Magnetic moments of Mg4Co6O13 (Fmm2)

The starting structure is that of Ca4Al6O13 (I-43m), with Al replaced by Co, and Ca replaced by Mg.

Method
VASP relaxed the atoms and the lattice in PBE+U, with PBE PAW potentials (O, Mg, Co), a 520 eV cutoff, Gaussian smearing of 0.05 eV, U = 3.32 eV on Co d and 4×4×4 k-points along the computed cell's own vectors. r2SCAN was run once at that geometry, with no U, from the same starting spins. The spins are collinear and spin–orbit coupling is left out, so no moment has an orbital part. An atom's moment is the part within a sphere round it, so the atoms' moments needn't add up to the cell's. In a test, such moments on V to Ni lay typically 0.2 to 0.4 μB from measured ordered moments. In a test, a search of spin orders like the one below ended with antiparallel spins for three in four known antiferromagnets, and with parallel ones for seven in eight ferromagnets.

Computing times, on virtual CPUs of a shared Intel Xeon server
Method | k-points | Work | Runs | Total CPU time
PBE+U (VASP) | 4×4×4 | 1 cell of 23 atoms, relaxed | 20 | 17 h
r2SCAN (VASP) | 4×4×4 | 1 cell of 23 atoms, fixed geometry | 1 | 1.9 h
A total includes any relaxation, mostly from another method's geometry, and further runs for band edges, spin states, other properties or references, whose cells and meshes can differ.

The PBE+U formation energy is against the pure elements, each relaxed by the same method but with no U on Co. It includes the fitted corrections of Wang et al. (2021) that the Materials Project uses: −0.687 eV for each O and −1.638 eV for each Co. In a test on known compounds, such values lay typically 0.05 eV per atom from measured enthalpies, and over 0.18 in one case of ten. It doesn't show whether the crystal is stable against other compounds.

Results
Property | Method and value
Net spin moment of the 23-atom cell | PBE+U gives 0.00 μB, r2SCAN gives 0.00 μB
Formation energy | PBE+U gives −1.776 eV/atom
Volume | PBE+U gives 13.50 Å³ per atom

In PBE+U the state given has antiparallel spins that cancel, and a gap at the computed k-points. Its spins started with sizes of 4 μB on Co. The crystal was first relaxed from a start with parallel spins, and two other patterns of signs were then tried at that geometry. The lower lay 116 meV per atom of Co below the first state, so it was relaxed in its turn and is the one given. The first had parallel spins, with a net moment of 24.00 μB for this cell. An order that wasn't tried may lie lower. The relaxation kept the symmetry of the atoms and their starting spins. Any distortions of under 0.02 Å were then averaged out. The crystal started in the space group I-43m and ended in Fmm2. That change may belong to this one state at 0 K, and need not be seen in a sample.

Structure
The crystal is orthorhombic (Fmm2). Its 23-atom cell in JSON:
{"lattice_angstrom": [[-4.263, 4.263, 4.2698], [4.263, -4.263, 4.2698], [4.2652, 4.2652, -4.2698]], "species": ["O", "O", "O", "O", "O", "O", "O", "O", "O", "O", "O", "O", "O", "Mg", "Mg", "Mg", "Mg", "Co", "Co", "Co", "Co", "Co", "Co"], "fractional": [[0.999, 0.999, 0.0], [0.4938, 0.2428, 0.494], [0.754, 0.2531, 0.252], [0.252, 0.252, 0.7579], [0.7477, 0.5044, 0.0], [0.001, 0.502, 0.748], [0.9998, 0.7489, 0.506], [0.2428, 0.4938, 0.494], [0.4941, 0.4941, 0.2421], [0.5044, 0.7477, 0.0], [0.2531, 0.754, 0.252], [0.502, 0.001, 0.748], [0.7489, 0.9998, 0.506], [0.0018, 0.715, 0.0], [0.715, 0.0018, 0.0], [0.0013, 0.0013, 0.721], [0.2803, 0.2803, 0.279], [0.7487, 0.2487, 0.5], [0.7519, 0.5066, 0.2527], [0.254, 0.4992, 0.7473], [0.5066, 0.7519, 0.2527], [0.4992, 0.254, 0.7473], [0.2487, 0.7487, 0.5]]}

Spin moments in μB, in the same order of atoms:
PBE+U: 0.00 −0.03 0.34 0.00 0.00 0.34 0.03 0.03 0.00 0.00 −0.34 −0.34 −0.03 0.00 0.00 0.00 0.00 2.96 2.93 2.93 −2.93 −2.93 −2.96
r2SCAN: 0.00 −0.04 0.38 0.00 0.00 0.38 0.04 0.04 0.00 0.00 −0.38 −0.38 −0.04 0.00 0.00 0.00 0.00 2.87 2.84 2.84 −2.84 −2.84 −2.87